Relaxed structures: Ga2NP

Biaxial strain was applied to Ga2NP in the (0001) plane. Positive strain is tensile. The atoms and the rest of the lattice relaxed, so that the only stress is the imposed one.

Ga2NP (P3m1), +1% biaxial strain in the (0001) plane, relaxed in PBE (ABINIT):
{"group": "P3m1", "cell": {"a": 3.589, "c": 5.88}, "sites": [["Ga", "1a", 0, 0, 0.5332], ["Ga", "1b", "1/3", "2/3", 0.9629], ["N", "1b", "1/3", "2/3", 0.6262], ["P", "1a", 0, 0, 0.1278]]}

Ga2NP (P3m1), +2% biaxial strain in the (0001) plane, relaxed in PBE (ABINIT):
{"group": "P3m1", "cell": {"a": 3.625, "c": 5.855}, "sites": [["Ga", "1a", 0, 0, 0.5335], ["Ga", "1b", "1/3", "2/3", 0.9642], ["N", "1b", "1/3", "2/3", 0.626], ["P", "1a", 0, 0, 0.1263]]}

Ga2NP (P3m1), +2% biaxial strain in the (0001) plane, other dimensions held, relaxed in PBE (ABINIT):
{"group": "P3m1", "cell": {"a": 3.625, "c": 5.905}, "sites": [["Ga", "1a", 0, 0, 0.5331], ["Ga", "1b", "1/3", "2/3", 0.9635], ["N", "1b", "1/3", "2/3", 0.6269], ["P", "1a", 0, 0, 0.1265]]}
